Relaxed structures: Sc2NiAl8

In Sc2NiAl8, one Sc atom in 8 was replaced by Ti, Zr or Lu. All runs used one cell of 44 atoms, in which the atoms and the lattice relaxed.

Sc2NiAl8 (P4/mmm), relaxed in PBEsol (our DFT code):
{"group": "P4/mmm", "cell": {"a": 4.098, "c": 10.665}, "sites": [["Al", "2e", 0, 0.5, 0.5], ["Al", "2h", 0.5, 0.5, 0.3077], ["Al", "4i", 0, 0.5, 0.1238], ["Ni", "1a", 0, 0, 0], ["Sc", "2g", 0, 0, 0.311]]}

Sc2NiAl8 (P4/mmm), relaxed in vdW-DF3-opt1 (Quantum ESPRESSO):
{"group": "P4/mmm", "cell": {"a": 4.1, "c": 10.669}, "sites": [["Al", "2e", 0, 0.5, 0.5], ["Al", "2h", 0.5, 0.5, 0.3071], ["Al", "4i", 0, 0.5, 0.1239], ["Ni", "1a", 0, 0, 0], ["Sc", "2g", 0, 0, 0.3112]]}

Sc2NiAl8 (P4/mmm), relaxed in r2SCAN+SOC (our DFT code):
{"group": "P4/mmm", "cell": {"a": 4.112, "c": 10.684}, "sites": [["Al", "2e", 0, 0.5, 0.5], ["Al", "2h", 0.5, 0.5, 0.3072], ["Al", "4i", 0, 0.5, 0.1235], ["Ni", "1a", 0, 0, 0], ["Sc", "2g", 0, 0, 0.3108]]}

Sc2NiAl8 (P4/mmm), relaxed in HSE06 (our DFT code):
{"group": "P4/mmm", "cell": {"a": 4.116, "c": 10.701}, "sites": [["Al", "2e", 0, 0.5, 0.5], ["Al", "2h", 0.5, 0.5, 0.3067], ["Al", "4i", 0, 0.5, 0.1233], ["Ni", "1a", 0, 0, 0], ["Sc", "2g", 0, 0, 0.3109]]}

Sc2NiAl8 (P4/mmm), relaxed in HSE12 (our DFT code):
{"group": "P4/mmm", "cell": {"a": 4.11, "c": 10.684}, "sites": [["Al", "2e", 0, 0.5, 0.5], ["Al", "2h", 0.5, 0.5, 0.3066], ["Al", "4i", 0, 0.5, 0.1232], ["Ni", "1a", 0, 0, 0], ["Sc", "2g", 0, 0, 0.3109]]}

Ti substituting for Sc in Sc2NiAl8 (P4/mmm), 1 in 8, relaxed in r2SCAN (our DFT code):
{"group": "I4mm", "cell": {"a": 8.198, "c": 21.314}, "sites": [["Al", "8c", 0.2474, 0.2474, 0.1538], ["Al", "8c", 0.25, 0.25, 0.8461], ["Al", "8d", 0, 0.2464, 0.2486], ["Al", "8d", 0, 0.2477, 0.0626], ["Al", "8d", 0, 0.2496, 0.7498], ["Al", "8d", 0, 0.2497, 0.4384], ["Al", "8d", 0, 0.2498, 0.9385], ["Al", "8d", 0, 0.2507, 0.562], ["Ni", "2a", 0, 0, 0.0002], ["Ni", "2a", 0, 0, 0.5007], ["Ni", "4b", 0, 0.5, 0.0003], ["Sc", "2a", 0, 0, 0.3448], ["Sc", "2a", 0, 0, 0.6554], ["Sc", "2a", 0, 0, 0.8442], ["Sc", "4b", 0, 0.5, 0.1556], ["Sc", "4b", 0, 0.5, 0.3441], ["Ti", "2a", 0, 0, 0.1554]]}

Ti substituting for Sc in Sc2NiAl8 (P4/mmm), 1 in 8, relaxed in PBEsol (our DFT code):
{"group": "I4mm", "cell": {"a": 8.171, "c": 21.273}, "sites": [["Al", "8c", 0.2475, 0.2475, 0.154], ["Al", "8c", 0.25, 0.25, 0.3458], ["Al", "8d", 0, 0.2466, 0.2487], ["Al", "8d", 0, 0.2479, 0.0628], ["Al", "8d", 0, 0.2497, 0.7498], ["Al", "8d", 0, 0.2498, 0.4382], ["Al", "8d", 0, 0.2499, 0.9383], ["Al", "8d", 0, 0.2506, 0.5622], ["Ni", "2a", 0, 0, 0.0002], ["Ni", "2a", 0, 0, 0.5007], ["Ni", "4b", 0, 0.5, 0.0003], ["Sc", "2a", 0, 0, 0.3447], ["Sc", "2a", 0, 0, 0.6555], ["Sc", "2a", 0, 0, 0.844], ["Sc", "4b", 0, 0.5, 0.1556], ["Sc", "4b", 0, 0.5, 0.344], ["Ti", "2a", 0, 0, 0.1555]]}

Ti substituting for Sc in Sc2NiAl8 (P4/mmm), 1 in 8, relaxed in r2SCAN+SOC (our DFT code):
{"group": "I4mm", "cell": {"a": 8.198, "c": 21.312}, "sites": [["Al", "8c", 0.2474, 0.2474, 0.1538], ["Al", "8c", 0.25, 0.25, 0.8461], ["Al", "8d", 0, 0.2464, 0.2487], ["Al", "8d", 0, 0.2477, 0.0626], ["Al", "8d", 0, 0.2496, 0.7498], ["Al", "8d", 0, 0.2497, 0.4384], ["Al", "8d", 0, 0.2499, 0.9385], ["Al", "8d", 0, 0.2507, 0.562], ["Ni", "2a", 0, 0, 0.0002], ["Ni", "2a", 0, 0, 0.5007], ["Ni", "4b", 0, 0.5, 0.0003], ["Sc", "2a", 0, 0, 0.3448], ["Sc", "2a", 0, 0, 0.6554], ["Sc", "2a", 0, 0, 0.8442], ["Sc", "4b", 0, 0.5, 0.1556], ["Sc", "4b", 0, 0.5, 0.3441], ["Ti", "2a", 0, 0, 0.1553]]}

Ti substituting for Sc in Sc2NiAl8 (P4/mmm), 1 in 8, relaxed in HSE06 (our DFT code):
{"group": "I4mm", "cell": {"a": 8.203, "c": 21.345}, "sites": [["Al", "8c", 0.2473, 0.2473, 0.1536], ["Al", "8c", 0.25, 0.25, 0.8463], ["Al", "8d", 0, 0.246, 0.2485], ["Al", "8d", 0, 0.2476, 0.0626], ["Al", "8d", 0, 0.2494, 0.7498], ["Al", "8d", 0, 0.2496, 0.4385], ["Al", "8d", 0, 0.2497, 0.9386], ["Al", "8d", 0, 0.2507, 0.5619], ["Ni", "2a", 0, 0, 0.0003], ["Ni", "2a", 0, 0, 0.5008], ["Ni", "4b", 0, 0.5, 0.0004], ["Sc", "2a", 0, 0, 0.3448], ["Sc", "2a", 0, 0, 0.6554], ["Sc", "2a", 0, 0, 0.8441], ["Sc", "4b", 0, 0.5, 0.1556], ["Sc", "4b", 0, 0.5, 0.3441], ["Ti", "2a", 0, 0, 0.1553]]}

Ti substituting for Sc in Sc2NiAl8 (P4/mmm), 1 in 8, relaxed in HSE12 (our DFT code):
{"group": "I4mm", "cell": {"a": 8.19, "c": 21.313}, "sites": [["Al", "8c", 0.2473, 0.2473, 0.1535], ["Al", "8c", 0.2499, 0.2499, 0.8464], ["Al", "8d", 0, 0.2458, 0.2485], ["Al", "8d", 0, 0.2475, 0.0626], ["Al", "8d", 0, 0.2493, 0.7498], ["Al", "8d", 0, 0.2495, 0.4385], ["Al", "8d", 0, 0.2497, 0.9386], ["Al", "8d", 0, 0.2507, 0.5619], ["Ni", "2a", 0, 0, 0.0003], ["Ni", "2a", 0, 0, 0.5008], ["Ni", "4b", 0, 0.5, 0.0004], ["Sc", "2a", 0, 0, 0.3449], ["Sc", "2a", 0, 0, 0.6554], ["Sc", "2a", 0, 0, 0.8442], ["Sc", "4b", 0, 0.5, 0.1555], ["Sc", "4b", 0, 0.5, 0.3441], ["Ti", "2a", 0, 0, 0.1552]]}

Zr substituting for Sc in Sc2NiAl8 (P4/mmm), 1 in 8, relaxed in r2SCAN (our DFT code):
{"group": "I4mm", "cell": {"a": 8.221, "c": 21.387}, "sites": [["Al", "8c", 0.2493, 0.2493, 0.6536], ["Al", "8c", 0.2497, 0.2497, 0.8464], ["Al", "8d", 0, 0.2493, 0.7502], ["Al", "8d", 0, 0.2496, 0.4382], ["Al", "8d", 0, 0.2497, 0.9382], ["Al", "8d", 0, 0.2499, 0.5616], ["Al", "8d", 0, 0.2505, 0.2503], ["Al", "8d", 0, 0.2509, 0.0614], ["Ni", "2a", 0, 0, 0.0004], ["Ni", "2a", 0, 0, 0.5001], ["Ni", "4b", 0, 0.5, 0.4998], ["Sc", "2a", 0, 0, 0.3446], ["Sc", "2a", 0, 0, 0.6555], ["Sc", "2a", 0, 0, 0.8446], ["Sc", "4b", 0, 0.5, 0.1555], ["Sc", "4b", 0, 0.5, 0.3446], ["Zr", "2a", 0, 0, 0.1556]]}

Zr substituting for Sc in Sc2NiAl8 (P4/mmm), 1 in 8, relaxed in PBEsol (our DFT code):
{"group": "I4mm", "cell": {"a": 8.193, "c": 21.341}, "sites": [["Al", "8c", 0.2493, 0.2493, 0.6539], ["Al", "8c", 0.2498, 0.2498, 0.8461], ["Al", "8d", 0, 0.2493, 0.7501], ["Al", "8d", 0, 0.2496, 0.938], ["Al", "8d", 0, 0.2497, 0.4381], ["Al", "8d", 0, 0.25, 0.5618], ["Al", "8d", 0, 0.2505, 0.2504], ["Al", "8d", 0, 0.2509, 0.0616], ["Ni", "2a", 0, 0, 0.0004], ["Ni", "2a", 0, 0, 0.5001], ["Ni", "4b", 0, 0.5, 0.4998], ["Sc", "2a", 0, 0, 0.3445], ["Sc", "2a", 0, 0, 0.6555], ["Sc", "2a", 0, 0, 0.8444], ["Sc", "4b", 0, 0.5, 0.1556], ["Sc", "4b", 0, 0.5, 0.3445], ["Zr", "2a", 0, 0, 0.1557]]}

Zr substituting for Sc in Sc2NiAl8 (P4/mmm), 1 in 8, relaxed in vdW-DF3-opt1 (Quantum ESPRESSO):
{"group": "I4mm", "cell": {"a": 8.199, "c": 21.352}, "sites": [["Al", "8c", 0.2491, 0.2491, 0.6536], ["Al", "8c", 0.2498, 0.2498, 0.8464], ["Al", "8d", 0, 0.2493, 0.7501], ["Al", "8d", 0, 0.2496, 0.9379], ["Al", "8d", 0, 0.2496, 0.438], ["Al", "8d", 0, 0.25, 0.5618], ["Al", "8d", 0, 0.2507, 0.2504], ["Al", "8d", 0, 0.2511, 0.0616], ["Ni", "2a", 0, 0, 0.0005], ["Ni", "2a", 0, 0, 0.5001], ["Ni", "4b", 0, 0.5, 0.4997], ["Sc", "2a", 0, 0, 0.3444], ["Sc", "2a", 0, 0, 0.6557], ["Sc", "2a", 0, 0, 0.8443], ["Sc", "4b", 0, 0.5, 0.1557], ["Sc", "4b", 0, 0.5, 0.3444], ["Zr", "2a", 0, 0, 0.1559]]}

Zr substituting for Sc in Sc2NiAl8 (P4/mmm), 1 in 8, relaxed in r2SCAN+SOC (our DFT code):
{"group": "I4mm", "cell": {"a": 8.221, "c": 21.384}, "sites": [["Al", "8c", 0.2493, 0.2493, 0.6536], ["Al", "8c", 0.2498, 0.2498, 0.8464], ["Al", "8d", 0, 0.2493, 0.7502], ["Al", "8d", 0, 0.2496, 0.4382], ["Al", "8d", 0, 0.2497, 0.9381], ["Al", "8d", 0, 0.2499, 0.5616], ["Al", "8d", 0, 0.2505, 0.2503], ["Al", "8d", 0, 0.2509, 0.0614], ["Ni", "2a", 0, 0, 0.0003], ["Ni", "2a", 0, 0, 0.5001], ["Ni", "4b", 0, 0.5, 0.4998], ["Sc", "2a", 0, 0, 0.3446], ["Sc", "2a", 0, 0, 0.6554], ["Sc", "2a", 0, 0, 0.8446], ["Sc", "4b", 0, 0.5, 0.1555], ["Sc", "4b", 0, 0.5, 0.3446], ["Zr", "2a", 0, 0, 0.1556]]}

Zr substituting for Sc in Sc2NiAl8 (P4/mmm), 1 in 8, relaxed in HSE06 (our DFT code):
{"group": "I4mm", "cell": {"a": 8.226, "c": 21.417}, "sites": [["Al", "8c", 0.2494, 0.2494, 0.6534], ["Al", "8c", 0.2497, 0.2497, 0.8466], ["Al", "8d", 0, 0.2491, 0.7501], ["Al", "8d", 0, 0.2496, 0.4384], ["Al", "8d", 0, 0.2496, 0.9383], ["Al", "8d", 0, 0.2499, 0.5615], ["Al", "8d", 0, 0.2502, 0.2503], ["Al", "8d", 0, 0.2508, 0.0613], ["Ni", "2a", 0, 0, 0.0005], ["Ni", "2a", 0, 0, 0.5001], ["Ni", "4b", 0, 0.5, 0.4998], ["Sc", "2a", 0, 0, 0.3446], ["Sc", "2a", 0, 0, 0.6554], ["Sc", "2a", 0, 0, 0.8446], ["Sc", "4b", 0, 0.5, 0.1555], ["Sc", "4b", 0, 0.5, 0.3446], ["Zr", "2a", 0, 0, 0.1556]]}

Zr substituting for Sc in Sc2NiAl8 (P4/mmm), 1 in 8, relaxed in HSE12 (our DFT code):
{"group": "I4mm", "cell": {"a": 8.213, "c": 21.387}, "sites": [["Al", "8c", 0.2494, 0.2494, 0.6533], ["Al", "8c", 0.2497, 0.2497, 0.8467], ["Al", "8d", 0, 0.2491, 0.7502], ["Al", "8d", 0, 0.2495, 0.4384], ["Al", "8d", 0, 0.2496, 0.9383], ["Al", "8d", 0, 0.2499, 0.5615], ["Al", "8d", 0, 0.2502, 0.2503], ["Al", "8d", 0, 0.2508, 0.0613], ["Ni", "2a", 0, 0, 0.0005], ["Ni", "2a", 0, 0, 0.5001], ["Ni", "4b", 0, 0.5, 0.4998], ["Sc", "2a", 0, 0, 0.3446], ["Sc", "2a", 0, 0, 0.6554], ["Sc", "2a", 0, 0, 0.8446], ["Sc", "4b", 0, 0.5, 0.1554], ["Sc", "4b", 0, 0.5, 0.3446], ["Zr", "2a", 0, 0, 0.1555]]}

Lu substituting for Sc in Sc2NiAl8 (P4/mmm), 1 in 8, relaxed in r2SCAN (our DFT code):
{"group": "I4mm", "cell": {"a": 8.237, "c": 21.413}, "sites": [["Al", "8c", 0.2483, 0.2483, 0.6535], ["Al", "8c", 0.2499, 0.2499, 0.8466], ["Al", "8d", 0, 0.2496, 0.5615], ["Al", "8d", 0, 0.2498, 0.7502], ["Al", "8d", 0, 0.2498, 0.9381], ["Al", "8d", 0, 0.2499, 0.4382], ["Al", "8d", 0, 0.2516, 0.0611], ["Al", "8d", 0, 0.2521, 0.2509], ["Lu", "2a", 0, 0, 0.1556], ["Ni", "2a", 0, 0, 0], ["Ni", "2a", 0, 0, 0.4997], ["Ni", "4b", 0, 0.5, 0.4996], ["Sc", "2a", 0, 0, 0.3445], ["Sc", "2a", 0, 0, 0.6554], ["Sc", "2a", 0, 0, 0.8448], ["Sc", "4b", 0, 0.5, 0.1554], ["Sc", "4b", 0, 0.5, 0.3449]]}

Lu substituting for Sc in Sc2NiAl8 (P4/mmm), 1 in 8, relaxed in PBEsol (our DFT code):
{"group": "I4mm", "cell": {"a": 8.208, "c": 21.376}, "sites": [["Al", "8c", 0.2483, 0.2483, 0.6538], ["Al", "8c", 0.2499, 0.2499, 0.8463], ["Al", "8d", 0, 0.2497, 0.5617], ["Al", "8d", 0, 0.2498, 0.7502], ["Al", "8d", 0, 0.2498, 0.9379], ["Al", "8d", 0, 0.2499, 0.438], ["Al", "8d", 0, 0.2516, 0.0612], ["Al", "8d", 0, 0.2521, 0.2509], ["Lu", "2a", 0, 0, 0.1558], ["Ni", "2a", 0, 0, 0], ["Ni", "2a", 0, 0, 0.4997], ["Ni", "4b", 0, 0.5, 0.4996], ["Sc", "2a", 0, 0, 0.3444], ["Sc", "2a", 0, 0, 0.6555], ["Sc", "2a", 0, 0, 0.8447], ["Sc", "4b", 0, 0.5, 0.1555], ["Sc", "4b", 0, 0.5, 0.3448]]}

Lu substituting for Sc in Sc2NiAl8 (P4/mmm), 1 in 8, relaxed in r2SCAN+SOC (our DFT code):
{"group": "I4mm", "cell": {"a": 8.237, "c": 21.408}, "sites": [["Al", "8c", 0.2484, 0.2484, 0.6535], ["Al", "8c", 0.2499, 0.2499, 0.8466], ["Al", "8d", 0, 0.2496, 0.5615], ["Al", "8d", 0, 0.2498, 0.7502], ["Al", "8d", 0, 0.2499, 0.9381], ["Al", "8d", 0, 0.2499, 0.4382], ["Al", "8d", 0, 0.2515, 0.0611], ["Al", "8d", 0, 0.252, 0.2508], ["Lu", "2a", 0, 0, 0.1556], ["Ni", "2a", 0, 0, 0], ["Ni", "2a", 0, 0, 0.4997], ["Ni", "4b", 0, 0.5, 0.4997], ["Sc", "2a", 0, 0, 0.3445], ["Sc", "2a", 0, 0, 0.6554], ["Sc", "2a", 0, 0, 0.8448], ["Sc", "4b", 0, 0.5, 0.1554], ["Sc", "4b", 0, 0.5, 0.3449]]}

Lu substituting for Sc in Sc2NiAl8 (P4/mmm), 1 in 8, relaxed in HSE06 (our DFT code):
{"group": "I4mm", "cell": {"a": 8.247, "c": 21.451}, "sites": [["Al", "8c", 0.2478, 0.2478, 0.6532], ["Al", "8c", 0.2498, 0.2498, 0.8468], ["Al", "8d", 0, 0.2495, 0.5614], ["Al", "8d", 0, 0.2498, 0.7502], ["Al", "8d", 0, 0.2498, 0.9382], ["Al", "8d", 0, 0.2499, 0.4383], ["Al", "8d", 0, 0.252, 0.0608], ["Al", "8d", 0, 0.2526, 0.2511], ["Lu", "2a", 0, 0, 0.1558], ["Ni", "2a", 0, 0, 0.0001], ["Ni", "2a", 0, 0, 0.4996], ["Ni", "4b", 0, 0.5, 0.4996], ["Sc", "2a", 0, 0, 0.3444], ["Sc", "2a", 0, 0, 0.6555], ["Sc", "2a", 0, 0, 0.8448], ["Sc", "4b", 0, 0.5, 0.1554], ["Sc", "4b", 0, 0.5, 0.3449]]}

Lu substituting for Sc in Sc2NiAl8 (P4/mmm), 1 in 8, relaxed in HSE12 (our DFT code):
{"group": "I4mm", "cell": {"a": 8.236, "c": 21.419}, "sites": [["Al", "8c", 0.2478, 0.2478, 0.6532], ["Al", "8c", 0.2498, 0.2498, 0.8469], ["Al", "8d", 0, 0.2495, 0.5613], ["Al", "8d", 0, 0.2498, 0.7502], ["Al", "8d", 0, 0.2498, 0.9382], ["Al", "8d", 0, 0.25, 0.4383], ["Al", "8d", 0, 0.252, 0.0608], ["Al", "8d", 0, 0.2527, 0.2511], ["Lu", "2a", 0, 0, 0.1557], ["Ni", "2a", 0, 0, 0.0001], ["Ni", "2a", 0, 0, 0.4996], ["Ni", "4b", 0, 0.5, 0.4996], ["Sc", "2a", 0, 0, 0.3445], ["Sc", "2a", 0, 0, 0.6554], ["Sc", "2a", 0, 0, 0.8448], ["Sc", "4b", 0, 0.5, 0.1554], ["Sc", "4b", 0, 0.5, 0.345]]}
